Relaxed structures: GaAl3N2As2

In GaAl3N2As2, a fraction x of the N atoms was replaced by P. Every composition used one cell of 8 atoms with 2 of these sites, and the atoms and the lattice relaxed.

GaAl3N2As2 (Cmm2), relaxed in rSCAN (VASP):
{"group": "Cmm2", "cell": {"a": 7.03, "b": 7.175, "c": 5.013}, "sites": [["Al", "2b", 0, 0.5, 0.9308], ["Al", "4c", 0.25, 0.25, 0.563], ["As", "4d", 0.2445, 0.5, 0.2538], ["Ga", "2a", 0, 0, 0.95], ["N", "4e", 0, 0.2585, 0.7428]]}

GaAl3N2As2 (Cmm2), relaxed in SCAN+rVV10 (VASP):
{"group": "Cmm2", "cell": {"a": 6.995, "b": 7.165, "c": 5.018}, "sites": [["Al", "2b", 0, 0.5, 0.9293], ["Al", "4c", 0.25, 0.25, 0.5633], ["As", "4d", 0.244, 0.5, 0.2542], ["Ga", "2a", 0, 0, 0.9505], ["N", "4e", 0, 0.2588, 0.7426]]}

GaAl3N2As2 (Cmm2), relaxed in HSE12 (our DFT code):
{"group": "Cmm2", "cell": {"a": 7.07, "b": 7.159, "c": 4.978}, "sites": [["Al", "2b", 0, 0.5, 0.9309], ["Al", "4c", 0.25, 0.25, 0.5632], ["As", "4d", 0.2445, 0.5, 0.2524], ["Ga", "2a", 0, 0, 0.9516], ["N", "4e", 0, 0.2567, 0.7431]]}

GaAl3PNAs2 (Cm), relaxed in r2SCAN (our DFT code):
{"group": "Cm", "cell": {"a": 7.48, "b": 7.482, "c": 5.298, "beta": 90.15}, "sites": [["Al", "2a", 0.0288, 0.5, 0.9588], ["Al", "4b", 0.248, 0.281, 0.5365], ["As", "4b", 0.4964, 0.2445, 0.2515], ["Ga", "2a", 0.4858, 0.5, 0.9782], ["N", "2a", 0.245, 0.5, 0.7451], ["P", "2a", 0.2515, 0, 0.742]]}

GaAl3PNAs2 (Cm), relaxed in PBEsol (our DFT code):
{"group": "Cm", "cell": {"a": 7.46, "b": 7.477, "c": 5.295, "beta": 90.36}, "sites": [["Al", "2a", 0.0297, 0.5, 0.9572], ["Al", "4b", 0.248, 0.2816, 0.5376], ["As", "4b", 0.4955, 0.2437, 0.2512], ["Ga", "2a", 0.4851, 0.5, 0.9773], ["N", "2a", 0.2471, 0.5, 0.7468], ["P", "2a", 0.2512, 0, 0.741]]}

GaAl3PNAs2 (Cm), relaxed in rSCAN (VASP):
{"group": "Cm", "cell": {"a": 7.473, "b": 7.473, "c": 5.298, "beta": 90.15}, "sites": [["Al", "2a", 0.0289, 0.5, 0.9587], ["Al", "4b", 0.2475, 0.2814, 0.5369], ["As", "4b", 0.4959, 0.2443, 0.2518], ["Ga", "2a", 0.4877, 0.5, 0.9781], ["N", "2a", 0.2445, 0.5, 0.7449], ["P", "2a", 0.2522, 0, 0.7409]]}

GaAl3PNAs2 (Cm), relaxed in SCAN+rVV10 (VASP):
{"group": "Cm", "cell": {"a": 7.466, "b": 7.457, "c": 5.283, "beta": 90.18}, "sites": [["Al", "2a", 0.0291, 0.5, 0.9583], ["Al", "4b", 0.2484, 0.2808, 0.5369], ["As", "4b", 0.4966, 0.2442, 0.2518], ["Ga", "2a", 0.4848, 0.5, 0.9776], ["N", "2a", 0.2446, 0.5, 0.7444], ["P", "2a", 0.2516, 0, 0.7424]]}

GaAl3PNAs2 (Cm), relaxed in HSE12 (our DFT code):
{"group": "Cm", "cell": {"a": 7.466, "b": 7.47, "c": 5.289, "beta": 90.18}, "sites": [["Al", "2a", 0.0291, 0.5, 0.9587], ["Al", "4b", 0.2482, 0.2812, 0.5369], ["As", "4b", 0.4965, 0.2448, 0.2515], ["Ga", "2a", 0.4842, 0.5, 0.9765], ["N", "2a", 0.2458, 0.5, 0.7458], ["P", "2a", 0.2515, 0, 0.7423]]}

GaAl3PNAs2 (Cm), relaxed in HSE06 (our DFT code):
{"group": "Cm", "cell": {"a": 7.479, "b": 7.482, "c": 5.298, "beta": 90.18}, "sites": [["Al", "2a", 0.0291, 0.5, 0.9584], ["Al", "4b", 0.2481, 0.2812, 0.537], ["As", "4b", 0.4964, 0.2445, 0.2516], ["Ga", "2a", 0.4845, 0.5, 0.9768], ["N", "2a", 0.2457, 0.5, 0.7457], ["P", "2a", 0.2517, 0, 0.742]]}

GaAl3P2As2 (Cmm2), relaxed in SCAN+rVV10 (VASP):
{"group": "Cmm2", "cell": {"a": 7.855, "b": 7.861, "c": 5.562}, "sites": [["Al", "2b", 0, 0.5, 0.9891], ["Al", "4c", 0.25, 0.25, 0.5085], ["As", "4d", 0.2483, 0.5, 0.2504], ["Ga", "2a", 0, 0, 0.9945], ["P", "4e", 0, 0.2495, 0.7493]]}

GaAl3P2As2 (Cmm2), relaxed in HSE12 (our DFT code):
{"group": "Cmm2", "cell": {"a": 7.873, "b": 7.874, "c": 5.57}, "sites": [["Al", "2b", 0, 0.5, 0.9905], ["Al", "4c", 0.25, 0.25, 0.5085], ["As", "4d", 0.2491, 0.5, 0.2503], ["Ga", "2a", 0, 0, 0.9927], ["P", "4e", 0, 0.2499, 0.7495]]}
